Relaxed structures: Ti3Ta2Al2C3

In Ti3Ta2Al2C3, one Al atom in 8 (next to 6 Al, 3 Ta and 3 Ti) was replaced by Zn, Sn or Hg. All runs used one cell of 40 atoms, in which the atoms and the lattice relaxed.

Ti3Ta2Al2C3 (R3m), relaxed in HSE06:
{"group": "R3m", "cell": {"a": 3.073, "c": 48.559}, "sites": [["Al", "3a", 0, 0, 0.404], ["Al", "3a", 0, 0, 0.5956], ["C", "3a", 0, 0, 0.0014], ["C", "3a", 0, 0, 0.1389], ["C", "3a", 0, 0, 0.8608], ["Ta", "3a", 0, 0, 0.3085], ["Ta", "3a", 0, 0, 0.4999], ["Ti", "3a", 0, 0, 0.2164], ["Ti", "3a", 0, 0, 0.691], ["Ti", "3a", 0, 0, 0.7834]]}

Ti3Ta2Al2C3 (R3m), relaxed in HISS:
{"group": "R3m", "cell": {"a": 3.062, "c": 48.426}, "sites": [["Al", "3a", 0, 0, 0.4044], ["Al", "3a", 0, 0, 0.596], ["C", "3a", 0, 0, 0.1392], ["C", "3a", 0, 0, 0.8612], ["C", "3a", 0, 0, 0.9985], ["Ta", "3a", 0, 0, 0.5001], ["Ta", "3a", 0, 0, 0.6915], ["Ti", "3a", 0, 0, 0.2167], ["Ti", "3a", 0, 0, 0.309], ["Ti", "3a", 0, 0, 0.7835]]}

Zn substituting for Al (next to 6 Al, 3 Ta and 3 Ti) in Ti3Ta2Al2C3 (R3m), 1 in 8, relaxed in r2SCAN:
{"group": "R3m", "cell": {"a": 6.173, "c": 48.621}, "sites": [["Al", "3a", 0, 0, 0.4039], ["Al", "9b", 0.0011, 0.5006, 0.5957], ["Al", "9b", 0.1667, 0.3335, 0.7373], ["C", "3a", 0, 0, 0.0007], ["C", "3a", 0, 0, 0.1391], ["C", "3a", 0, 0, 0.861], ["C", "9b", 0.0001, 0.5, 0.8609], ["C", "9b", 0.0001, 0.5001, 0.1391], ["C", "9b", 0.0003, 0.5002, 0.001], ["Ta", "3a", 0, 0, 0.3085], ["Ta", "3a", 0, 0, 0.5001], ["Ta", "9b", 0.0012, 0.5006, 0.3084], ["Ta", "9b", 0.1667, 0.3334, 0.8334], ["Ti", "3a", 0, 0, 0.2166], ["Ti", "3a", 0, 0, 0.6909], ["Ti", "3a", 0, 0, 0.7834], ["Ti", "9b", 0, 0.5, 0.7834], ["Ti", "9b", 0.0003, 0.5002, 0.6909], ["Ti", "9b", 0.0004, 0.5002, 0.2167], ["Zn", "3a", 0, 0, 0.5954]]}

Zn substituting for Al (next to 6 Al, 3 Ta and 3 Ti) in Ti3Ta2Al2C3 (R3m), 1 in 8, relaxed in PBEsol:
{"group": "R3m", "cell": {"a": 6.145, "c": 48.299}, "sites": [["Al", "3a", 0, 0, 0.596], ["Al", "9b", 0.0001, 0.5, 0.596], ["Al", "9b", 0.1669, 0.3338, 0.7378], ["C", "3a", 0, 0, 0.1389], ["C", "3a", 0, 0, 0.8609], ["C", "3a", 0, 0, 0.9992], ["C", "9b", 0.1667, 0.3334, 0.4724], ["C", "9b", 0.1667, 0.3335, 0.1943], ["C", "9b", 0.1668, 0.3336, 0.3323], ["Ta", "3a", 0, 0, 0.4999], ["Ta", "3a", 0, 0, 0.6914], ["Ta", "9b", 0, 0.5, 0.5], ["Ta", "9b", 0.1672, 0.3344, 0.0248], ["Ti", "3a", 0, 0, 0.2165], ["Ti", "3a", 0, 0, 0.3091], ["Ti", "3a", 0, 0, 0.7835], ["Ti", "9b", 0.1667, 0.3333, 0.5499], ["Ti", "9b", 0.1669, 0.3337, 0.6424], ["Ti", "9b", 0.1669, 0.3338, 0.1167], ["Zn", "3a", 0, 0, 0.4046]]}

Zn substituting for Al (next to 6 Al, 3 Ta and 3 Ti) in Ti3Ta2Al2C3 (R3m), 1 in 8, relaxed in HSE06:
{"group": "R3m", "cell": {"a": 6.155, "c": 48.487}, "sites": [["Al", "3a", 0, 0, 0.404], ["Al", "9b", 0.0015, 0.5007, 0.5956], ["Al", "9b", 0.1667, 0.3334, 0.7374], ["C", "3a", 0, 0, 0.0011], ["C", "3a", 0, 0, 0.1389], ["C", "3a", 0, 0, 0.861], ["C", "9b", 0.0001, 0.5001, 0.1389], ["C", "9b", 0.0001, 0.5001, 0.8609], ["C", "9b", 0.0004, 0.5002, 0.0013], ["Ta", "3a", 0, 0, 0.3086], ["Ta", "3a", 0, 0, 0.5], ["Ta", "9b", 0.0009, 0.5004, 0.3086], ["Ta", "9b", 0.1668, 0.3335, 0.8333], ["Ti", "3a", 0, 0, 0.2163], ["Ti", "3a", 0, 0, 0.6909], ["Ti", "3a", 0, 0, 0.7835], ["Ti", "9b", 0, 0.5, 0.7835], ["Ti", "9b", 0.0002, 0.5001, 0.2164], ["Ti", "9b", 0.0002, 0.5001, 0.691], ["Zn", "3a", 0, 0, 0.5952]]}

Sn substituting for Al (next to 6 Al, 3 Ta and 3 Ti) in Ti3Ta2Al2C3 (R3m), 1 in 8, relaxed in r2SCAN:
{"group": "R3m", "cell": {"a": 6.176, "c": 48.889}, "sites": [["Al", "3a", 0, 0, 0.4041], ["Al", "9b", 0.0004, 0.5002, 0.5958], ["Al", "9b", 0.1667, 0.3335, 0.7374], ["C", "3a", 0, 0, 0.0016], ["C", "3a", 0, 0, 0.1389], ["C", "3a", 0, 0, 0.8601], ["C", "9b", 0, 0.5, 0.0015], ["C", "9b", 0.0001, 0.5001, 0.8604], ["C", "9b", 0.1667, 0.3334, 0.4723], ["Sn", "3a", 0, 0, 0.5951], ["Ta", "3a", 0, 0, 0.3087], ["Ta", "3a", 0, 0, 0.4997], ["Ta", "9b", 0.1669, 0.3338, 0.8331], ["Ta", "9b", 0.1676, 0.3351, 0.6424], ["Ti", "3a", 0, 0, 0.2164], ["Ti", "3a", 0, 0, 0.6914], ["Ti", "3a", 0, 0, 0.7832], ["Ti", "9b", 0.1667, 0.3334, 0.1165], ["Ti", "9b", 0.1669, 0.3338, 0.0248], ["Ti", "9b", 0.168, 0.3359, 0.5494]]}

Sn substituting for Al (next to 6 Al, 3 Ta and 3 Ti) in Ti3Ta2Al2C3 (R3m), 1 in 8, relaxed in PBEsol:
{"group": "R3m", "cell": {"a": 6.148, "c": 48.582}, "sites": [["Al", "3a", 0, 0, 0.4042], ["Al", "9b", 0.1667, 0.3334, 0.7375], ["Al", "9b", 0.1668, 0.3336, 0.9289], ["C", "3a", 0, 0, 0.0017], ["C", "3a", 0, 0, 0.1388], ["C", "3a", 0, 0, 0.8602], ["C", "9b", 0.0001, 0.5001, 0.8604], ["C", "9b", 0.1667, 0.3333, 0.3349], ["C", "9b", 0.1667, 0.3334, 0.4722], ["Sn", "3a", 0, 0, 0.595], ["Ta", "3a", 0, 0, 0.3089], ["Ta", "3a", 0, 0, 0.4997], ["Ta", "9b", 0.1669, 0.3337, 0.833], ["Ta", "9b", 0.1675, 0.3351, 0.6425], ["Ti", "3a", 0, 0, 0.2162], ["Ti", "3a", 0, 0, 0.6914], ["Ti", "3a", 0, 0, 0.7833], ["Ti", "9b", 0.1667, 0.3334, 0.1167], ["Ti", "9b", 0.1669, 0.3337, 0.0248], ["Ti", "9b", 0.1678, 0.3356, 0.5492]]}

Sn substituting for Al (next to 6 Al, 3 Ta and 3 Ti) in Ti3Ta2Al2C3 (R3m), 1 in 8, relaxed in HSE06:
{"group": "R3m", "cell": {"a": 6.154, "c": 48.739}, "sites": [["Al", "3a", 0, 0, 0.4042], ["Al", "9b", 0.1668, 0.3336, 0.7375], ["Al", "9b", 0.1668, 0.3336, 0.929], ["C", "3a", 0, 0, 0.0019], ["C", "3a", 0, 0, 0.1387], ["C", "3a", 0, 0, 0.8602], ["C", "9b", 0.0002, 0.5001, 0.8605], ["C", "9b", 0.1667, 0.3334, 0.3352], ["C", "9b", 0.1667, 0.3334, 0.472], ["Sn", "3a", 0, 0, 0.5951], ["Ta", "3a", 0, 0, 0.3088], ["Ta", "3a", 0, 0, 0.4997], ["Ta", "9b", 0.1669, 0.3337, 0.833], ["Ta", "9b", 0.1675, 0.3349, 0.6424], ["Ti", "3a", 0, 0, 0.2162], ["Ti", "3a", 0, 0, 0.6914], ["Ti", "3a", 0, 0, 0.7832], ["Ti", "9b", 0.1667, 0.3335, 0.1166], ["Ti", "9b", 0.1668, 0.3337, 0.0248], ["Ti", "9b", 0.1679, 0.3357, 0.5492]]}

Hg substituting for Al (next to 6 Al, 3 Ta and 3 Ti) in Ti3Ta2Al2C3 (R3m), 1 in 8, relaxed in r2SCAN:
{"group": "R3m", "cell": {"a": 6.183, "c": 48.889}, "sites": [["Al", "3a", 0, 0, 0.5958], ["Al", "9b", 0.1668, 0.3335, 0.9292], ["Al", "9b", 0.1674, 0.3349, 0.7375], ["C", "3a", 0, 0, 0.1398], ["C", "3a", 0, 0, 0.8612], ["C", "3a", 0, 0, 0.9985], ["C", "9b", 0.1668, 0.3336, 0.1944], ["C", "9b", 0.1669, 0.3337, 0.4729], ["C", "9b", 0.167, 0.334, 0.3318], ["Hg", "3a", 0, 0, 0.4054], ["Ta", "3a", 0, 0, 0.5003], ["Ta", "3a", 0, 0, 0.6909], ["Ta", "9b", 0.0005, 0.5002, 0.5005], ["Ta", "9b", 0.0008, 0.5004, 0.6906], ["Ti", "3a", 0, 0, 0.2166], ["Ti", "3a", 0, 0, 0.3087], ["Ti", "3a", 0, 0, 0.784], ["Ti", "9b", 0.0001, 0.5001, 0.2167], ["Ti", "9b", 0.0003, 0.5002, 0.3085], ["Ti", "9b", 0.0029, 0.5014, 0.7842]]}

Hg substituting for Al (next to 6 Al, 3 Ta and 3 Ti) in Ti3Ta2Al2C3 (R3m), 1 in 8, relaxed in PBEsol:
{"group": "R3m", "cell": {"a": 6.154, "c": 48.573}, "sites": [["Al", "3a", 0, 0, 0.5958], ["Al", "9b", 0.1667, 0.3335, 0.7377], ["Al", "9b", 0.1668, 0.3336, 0.9291], ["C", "3a", 0, 0, 0.1398], ["C", "3a", 0, 0, 0.8612], ["C", "3a", 0, 0, 0.9984], ["C", "9b", 0.1668, 0.3336, 0.1945], ["C", "9b", 0.1668, 0.3337, 0.4729], ["C", "9b", 0.167, 0.334, 0.3318], ["Hg", "3a", 0, 0, 0.4052], ["Ta", "3a", 0, 0, 0.5003], ["Ta", "3a", 0, 0, 0.6907], ["Ta", "9b", 0.0004, 0.5002, 0.5005], ["Ta", "9b", 0.001, 0.5005, 0.6905], ["Ti", "3a", 0, 0, 0.2166], ["Ti", "3a", 0, 0, 0.3087], ["Ti", "3a", 0, 0, 0.7841], ["Ti", "9b", 0.0001, 0.5001, 0.2166], ["Ti", "9b", 0.0003, 0.5002, 0.3085], ["Ti", "9b", 0.0025, 0.5012, 0.7843]]}

Hg substituting for Al (next to 6 Al, 3 Ta and 3 Ti) in Ti3Ta2Al2C3 (R3m), 1 in 8, relaxed in HSE06:
{"group": "R3m", "cell": {"a": 6.163, "c": 48.743}, "sites": [["Al", "3a", 0, 0, 0.4042], ["Al", "9b", 0.0004, 0.5002, 0.4042], ["Al", "9b", 0.0012, 0.5006, 0.5958], ["C", "3a", 0, 0, 0.0018], ["C", "3a", 0, 0, 0.1386], ["C", "3a", 0, 0, 0.8602], ["C", "9b", 0.0002, 0.5001, 0.1387], ["C", "9b", 0.0004, 0.5002, 0.8605], ["C", "9b", 0.0007, 0.5004, 0.0018], ["Hg", "3a", 0, 0, 0.5946], ["Ta", "3a", 0, 0, 0.3092], ["Ta", "3a", 0, 0, 0.4997], ["Ta", "9b", 0.1669, 0.3338, 0.8328], ["Ta", "9b", 0.1671, 0.3341, 0.6429], ["Ti", "3a", 0, 0, 0.2157], ["Ti", "3a", 0, 0, 0.6913], ["Ti", "3a", 0, 0, 0.7834], ["Ti", "9b", 0.1667, 0.3334, 0.1167], ["Ti", "9b", 0.1668, 0.3337, 0.0248], ["Ti", "9b", 0.1681, 0.3362, 0.5489]]}

Hg substituting for Al (next to 6 Al, 3 Ta and 3 Ti) in Ti3Ta2Al2C3 (R3m), 1 in 8, relaxed in HISS:
{"group": "R3m", "cell": {"a": 6.137, "c": 48.656}, "sites": [["Al", "3a", 0, 0, 0.4042], ["Al", "9b", 0.0003, 0.5002, 0.4042], ["Al", "9b", 0.001, 0.5005, 0.5958], ["C", "3a", 0, 0, 0.0019], ["C", "3a", 0, 0, 0.1386], ["C", "3a", 0, 0, 0.8602], ["C", "9b", 0.0002, 0.5001, 0.1387], ["C", "9b", 0.0004, 0.5002, 0.8605], ["C", "9b", 0.0007, 0.5003, 0.0019], ["Hg", "3a", 0, 0, 0.5945], ["Ta", "3a", 0, 0, 0.3092], ["Ta", "3a", 0, 0, 0.4997], ["Ta", "9b", 0.1669, 0.3338, 0.8328], ["Ta", "9b", 0.167, 0.334, 0.6428], ["Ti", "3a", 0, 0, 0.2157], ["Ti", "3a", 0, 0, 0.6913], ["Ti", "3a", 0, 0, 0.7834], ["Ti", "9b", 0.1667, 0.3334, 0.1167], ["Ti", "9b", 0.1668, 0.3337, 0.0248], ["Ti", "9b", 0.1682, 0.3363, 0.5489]]}
